Relaxed structures: BeAl2O4

In BeAl2O4, every Be atom was replaced by Mg, Zn or Cd. Each began in the structure of BeAl2O4, and the atoms and the lattice relaxed within its symmetry.

MgAl2O4 (Pnma), unstable to distortion according to a learned potential, relaxed in PBE (VASP):
{"group": "Pnma", "cell": {"a": 9.215, "b": 5.748, "c": 4.911}, "sites": [["Al", "4a", 0, 0, 0], ["Al", "4c", 0.2187, 0.25, 0.5321], ["Mg", "4c", 0.1423, 0.75, 0.5382], ["O", "4c", 0.0667, 0.25, 0.2821], ["O", "4c", 0.0846, 0.75, 0.1658], ["O", "8d", 0.1772, 0.0141, 0.7939]]}
